Computed properties of In3Al3SeSTe4 (Cm)

In3Al3SeSTe4 was derived from In3Ga3S2Te4 (Cm; itself made from GaTe by substitution) by replacing Ga by Al, then replacing 50% of the S by Se in an ordered pattern.

Method
Structure relaxed by HSE06+D3 in the program VASP. Also run on that structure: r2SCAN (VASP) and OFR2 (VASP). Relaxed separately: r2SCAN+D3(BJ) (VASP).

Computing times, on virtual CPUs of a shared Intel Xeon server
Method | k-points | One run
HSE06+D3 (VASP) | 4×4×2 | 17 min on 16 CPUs
r2SCAN+D3(BJ) (VASP) | 6×6×3 | 4.8 min on 4 CPUs
r2SCAN (VASP) | 6×6×3 | 9.1 min on 2 CPUs
OFR2 (VASP) | 6×6×3 | 7.1 min on 2 CPUs
HSEsol (VASP) | 4×4×2 | 8.2 min on 16 CPUs
One run is the wall time to compute the 12-atom cell from scratch, at fixed geometry with those k-points, plus any analysis of its bands, orbitals and charges, which differs between methods. Semilocal runs correct the energies, forces and stresses of HSE06+D3 (VASP) for a coarse k-mesh, and a single run's time leaves them out.

Spin-orbit coupling is left out of the properties listed below, though the crystal holds Te. The formation energy's elemental references include the S8 molecule. HSE06+D3 (VASP): In tests on layered crystals, this functional mostly had a layer's own lattice within 1%, but put the layers 2 to 3% too far apart. OFR2 is an orbital-free form of r2SCAN, made for metals, which takes the density's Laplacian in place of the kinetic energy density. OFR2 typically makes a semiconductor's gap 1.0 eV too narrow. The HSE06+D3 k-mesh is coarse, which can put its gap about 0.05 eV off.

Structure
The crystal is monoclinic (Cm). Its primitive cell in fractional coordinates:
a, b, c = 4.015, 9.72, 10.542 Å; α, β, γ = 106.47°, 90°, 101.92°
Se 0.1326 0.2651 0.0656
S 0.8715 0.7431 0.9228
Al 0.8678 0.7356 0.5602
Al 0.5592 0.1184 0.0888
Al 0.4364 0.8728 0.9088
In 0.1323 0.2645 0.4443
In 0.2337 0.4673 0.3031
In 0.7706 0.5411 0.697
Te 0.1707 0.3413 0.7213
Te 0.8368 0.6736 0.2995
Te 0.5311 0.0623 0.3261
Te 0.4574 0.9147 0.6625

Properties
Property | Method and value
Band gap (eV) | HSE06+D3 gives 1.98, r2SCAN+D3(BJ) gives 1.55, r2SCAN gives 1.59, OFR2 gives 1.42
Formation energy (eV/atom) | r2SCAN+D3(BJ) gives −0.517
Volume per atom (Å³) | HSE06+D3 gives 32.10, r2SCAN+D3(BJ) gives 31.73
Harmonic-mean electron mass (m_e) | r2SCAN+D3(BJ) gives 0.443
Harmonic-mean hole mass (m_e) | r2SCAN+D3(BJ) gives 0.68

In HSE06+D3 the gap is nearly direct.